Computed properties of ZrSn3S6Te2 (P3m1)

This crystal was derived from TiSn3S6Te2 (P3m1; itself made from SnS2 by substitution) by replacing Ti by Zr.

r2SCAN+D3(BJ): meta-GGA DFT (VASP), gave the structure
HSE06+D3(BJ): hybrid DFT (VASP), at the r2SCAN+D3(BJ) geometry
rev-vdW-DF2: plane-wave DFT (VASP), relaxed for itself

Computing times, on virtual CPUs of a shared AMD EPYC server
Method | k-points | One run
r2SCAN+D3(BJ) (VASP) | 10×10×2 | not given
r2SCAN+D3(BJ) (GPAW) | 10×10×2 | 29 min on 8 CPUs
rev-vdW-DF2 (VASP) | 10×10×2 | not given
r2SCAN-L (VASP) | 10×10×2 | not given
HSE06+D3(BJ) (VASP) | 10×10×2 | not given
One run is the wall time to compute the 12-atom cell from scratch, at fixed geometry with those k-points, plus any analysis of its bands, orbitals and charges, which differs between methods. HSE06+D3(BJ) (VASP) takes its exact exchange from every second k-point along each axis.

The formation energy's elemental references include the S8 molecule. HSE06+D3(BJ) tends to make a metal's bands too wide and its moments too large, so a GGA is often nearer to measurement. The density of states is a broadened average over interpolated bands, and can be 20% or more from the value at the Fermi level itself.

The crystal is trigonal (P3m1). Its primitive cell in POSCAR format:
ZrSn3S6Te2
1.0
3.7481 0 0
-1.874 3.2459 0
0 0 24.6298
S Zr Sn Te
6 1 3 2
Direct
0.6667 0.3333 0.3861
0.3333 0.6667 0.1239
0.6667 0.3333 0.8601
0.3333 0.6667 0.6232
0 0 0.507
0 0 0.7436
0.3333 0.6667 0.3326
0.6667 0.3333 0.0653
0.3333 0.6667 0.8015
0.6667 0.3333 0.5652
0 0 0.9876
0 0 0.2539

Property | r2SCAN+D3(BJ) | HSE06+D3(BJ) | rev-vdW-DF2
Formation energy (eV/atom) | −0.707 | n/a | −0.631
Volume per atom (Å³) | 24.97 | n/a | 24.89
Density of states within 0.4 eV of E_F (states/eV per atom) | 0.19 | 0.13 | 0.26

It has no band gap in r2SCAN+D3(BJ), and the states at the Fermi level are mainly Te p, S p and Sn s. It has none in HSE06+D3(BJ) either.